Computed properties of PdCuZn4 (C2/m)

The starting structure is a calculated one from the Alexandria database (agm005785334).

r2SCAN: meta-GGA DFT, gave the structure
HSE06: hybrid DFT, relaxed for itself
PBEsol: plane-wave DFT, relaxed for itself
PET-OMAD-S: machine-learned potential, relaxed for itself

Computing times, on virtual CPUs of a shared AMD EPYC server
Method | k-points | One run
r2SCAN | 11×11×7 | 81 s on 1 CPU
PBEsol | 11×11×7 | 51 s on 1 CPU
r2SCAN+SOC | 11×11×7 | 2.9 min on 2 CPUs
HSE06 | 9×9×6 | 51 s on 6 CPUs
PET-OMAD-S | n/a | under 1 s on 1 CPU
One run is the wall time to compute the 6-atom cell from scratch, at fixed geometry with those k-points, plus any analysis of its bands, orbitals and charges, which differs between methods.

r2SCAN: This metal's shear constants change too much with the k-mesh or smearing to give. HSE06 tends to make a metal's bands too wide and its moments too large, so a GGA is often nearer to measurement. The density of states is a broadened average over interpolated bands, and can be 20% or more from the value at the Fermi level itself.

The crystal is monoclinic (C2/m). Its primitive cell in extended XYZ format, in Å:
6
Lattice="4.3321 -1.7879 0.0117 4.3321 1.7879 0.0117 -1.8095 0 5.2082" pbc="T T T"
Cu -0.905 0 2.604
Zn 2.597 0 0.907
Zn 4.258 0 4.325
Zn 1.704 0 3.461
Zn 5.151 0 1.771
Pd 0 0 0

Property | Method and value
Formation energy (eV/atom) | r2SCAN gives −0.242, HSE06 gives −0.302, PBEsol gives −0.239, PET-OMAD-S gives −0.263
Volume per atom (Å³) | r2SCAN gives 13.46, HSE06 gives 13.99, PBEsol gives 13.27, PET-OMAD-S gives 13.23
Bulk modulus (GPa) | r2SCAN gives 129, PBEsol gives 132, PET-OMAD-S gives 123
Density of states at E_F (states/eV per atom) | r2SCAN gives 0.26, HSE06 gives 0.22, PBEsol gives 0.28
Highest phonon at Γ (cm⁻¹) | PBEsol gives 213, PET-OMAD-S gives 216

It has no band gap in r2SCAN. It has none in HSE06 either.

At 0 K, PBEsol finds no imaginary vibration at the zone centre.